Relaxed structures: LaAg4Al2

The outermost plane of Ag on both faces of a (100) film of LaAg4Al2 was replaced by Li, Cu or Au. The film has 21 atoms in its cell. They relaxed, at the in-plane lattice that an earlier step gave it.

A (100) film of LaAg4Al2, about 10 Å thick (on the ordered crystal's own axes), relaxed in PBEsol:
21
Lattice="5.4156 0 0 0 6.9627 0 0 0 22.6975" pbc="T T F"
Ag 0 2.043 6.566
Ag 0 4.92 6.566
La 2.708 3.481 7.687
Al 1.376 0 7.955
Al 4.04 0 7.955
Ag 0 2.108 9.272
Ag 0 4.855 9.272
Ag 2.708 1.42 9.97
Ag 2.708 5.543 9.97
La 0 0 11.349
Al 1.355 3.481 11.349
Al 4.061 3.481 11.349
Ag 2.708 1.42 12.728
Ag 2.708 5.543 12.728
Ag 0 2.108 13.425
Ag 0 4.855 13.425
Al 1.376 0 14.742
Al 4.04 0 14.742
La 2.708 3.481 15.01
Ag 0 2.043 16.131
Ag 0 4.92 16.131

A (100) film of LaAg4Al2, about 10 Å thick (on the ordered crystal's own axes), relaxed in r2SCAN:
21
Lattice="5.4156 0 0 0 6.9627 0 0 0 22.6975" pbc="T T F"
Ag 0 2.026 6.475
Ag 0 4.937 6.475
La 2.708 3.481 7.578
Al 1.385 0 7.913
Al 4.031 0 7.913
Ag 0 2.099 9.219
Ag 0 4.863 9.219
Ag 2.708 1.44 9.95
Ag 2.708 5.523 9.95
La 0 0 11.349
Al 1.349 3.481 11.349
Al 4.067 3.481 11.349
Ag 2.708 1.44 12.748
Ag 2.708 5.523 12.748
Ag 0 2.099 13.479
Ag 0 4.863 13.479
Al 1.385 0 14.785
Al 4.031 0 14.785
La 2.708 3.481 15.119
Ag 0 2.026 16.223
Ag 0 4.937 16.223

A (100) film of LaAg4Al2, about 10 Å thick (on the ordered crystal's own axes), with Li for the outermost Ag, relaxed in PBEsol:
21
Lattice="5.4156 0 0 0 6.9627 0 0 0 22.5647" pbc="T T F"
Li 0 1.724 6.265
Li 0 5.239 6.265
La 2.708 3.481 7.815
Al 1.376 0 8.035
Al 4.039 0 8.035
Ag 0 2.124 8.972
Ag 0 4.839 8.972
Ag 2.708 1.419 9.936
Ag 2.708 5.543 9.936
La 0 0 11.282
Al 1.334 3.481 11.282
Al 4.082 3.481 11.282
Ag 2.708 1.419 12.628
Ag 2.708 5.543 12.628
Ag 0 2.124 13.593
Ag 0 4.839 13.593
Al 1.376 0 14.53
Al 4.039 0 14.53
La 2.708 3.481 14.75
Li 0 1.724 16.3
Li 0 5.239 16.3

A (100) film of LaAg4Al2, about 10 Å thick (on the ordered crystal's own axes), with Li for the outermost Ag, relaxed in r2SCAN:
21
Lattice="5.4156 0 0 0 6.9627 0 0 0 22.5647" pbc="T T F"
Li 0 1.712 6.187
Li 0 5.25 6.187
La 2.708 3.481 7.734
Al 1.382 0 7.989
Al 4.034 0 7.989
Ag 0 2.118 8.926
Ag 0 4.845 8.926
Ag 2.708 1.43 9.921
Ag 2.708 5.533 9.921
La 0 0 11.282
Al 1.332 3.481 11.282
Al 4.084 3.481 11.282
Ag 2.708 1.43 12.644
Ag 2.708 5.533 12.644
Ag 0 2.118 13.639
Ag 0 4.845 13.639
Al 1.382 0 14.576
Al 4.034 0 14.576
La 2.708 3.481 14.831
Li 0 1.712 16.377
Li 0 5.25 16.377

A (100) film of LaAg4Al2, about 10 Å thick (on the ordered crystal's own axes), with Cu for the outermost Ag, relaxed in PBEsol:
21
Lattice="5.4156 0 0 0 6.9627 0 0 0 22.5647" pbc="T T F"
Cu 0 2.183 6.76
Cu 0 4.78 6.76
La 2.708 3.481 7.546
Al 1.358 0 7.801
Al 4.058 0 7.801
Ag 0 2.114 9.241
Ag 0 4.849 9.241
Ag 2.708 1.416 9.884
Ag 2.708 5.547 9.884
La 0 0 11.282
Al 1.356 3.481 11.282
Al 4.06 3.481 11.282
Ag 2.708 1.416 12.68
Ag 2.708 5.547 12.68
Ag 0 2.114 13.324
Ag 0 4.849 13.324
Al 1.358 0 14.763
Al 4.058 0 14.763
La 2.708 3.481 15.019
Cu 0 2.183 15.805
Cu 0 4.78 15.805

A (100) film of LaAg4Al2, about 10 Å thick (on the ordered crystal's own axes), with Cu for the outermost Ag, relaxed in r2SCAN:
21
Lattice="5.4156 0 0 0 6.9627 0 0 0 22.5647" pbc="T T F"
Cu 0 2.158 6.708
Cu 0 4.805 6.708
La 2.708 3.481 7.417
Al 1.365 0 7.74
Al 4.05 0 7.74
Ag 0 2.109 9.2
Ag 0 4.853 9.2
Ag 2.708 1.432 9.86
Ag 2.708 5.53 9.86
La 0 0 11.282
Al 1.353 3.481 11.282
Al 4.063 3.481 11.282
Ag 2.708 1.432 12.705
Ag 2.708 5.53 12.705
Ag 0 2.109 13.365
Ag 0 4.853 13.365
Al 1.365 0 14.824
Al 4.05 0 14.824
La 2.708 3.481 15.148
Cu 0 2.158 15.856
Cu 0 4.805 15.856

A (100) film of LaAg4Al2, about 10 Å thick (on the ordered crystal's own axes), with Au for the outermost Ag, relaxed in PBEsol:
21
Lattice="5.4156 0 0 0 6.9627 0 0 0 22.5647" pbc="T T F"
Au 0 2.049 6.592
Au 0 4.913 6.592
La 2.708 3.481 7.487
Al 1.374 0 7.796
Al 4.042 0 7.796
Ag 0 2.115 9.284
Ag 0 4.848 9.284
Ag 2.708 1.423 9.879
Ag 2.708 5.54 9.879
La 0 0 11.282
Al 1.367 3.481 11.282
Al 4.049 3.481 11.282
Ag 2.708 1.423 12.686
Ag 2.708 5.54 12.686
Ag 0 2.115 13.281
Ag 0 4.848 13.281
Al 1.374 0 14.768
Al 4.042 0 14.768
La 2.708 3.481 15.078
Au 0 2.049 15.972
Au 0 4.913 15.972

A (100) film of LaAg4Al2, about 10 Å thick (on the ordered crystal's own axes), with Au for the outermost Ag, relaxed in r2SCAN:
21
Lattice="5.4156 0 0 0 6.9627 0 0 0 22.5647" pbc="T T F"
Au 0 2.017 6.51
Au 0 4.945 6.51
La 2.708 3.481 7.34
Al 1.385 0 7.772
Al 4.031 0 7.772
Ag 0 2.109 9.233
Ag 0 4.853 9.233
Ag 2.708 1.451 9.855
Ag 2.708 5.511 9.855
La 0 0 11.282
Al 1.362 3.481 11.282
Al 4.054 3.481 11.282
Ag 2.708 1.451 12.71
Ag 2.708 5.511 12.71
Ag 0 2.109 13.331
Ag 0 4.853 13.331
Al 1.385 0 14.792
Al 4.031 0 14.792
La 2.708 3.481 15.224
Au 0 2.017 16.054
Au 0 4.945 16.054
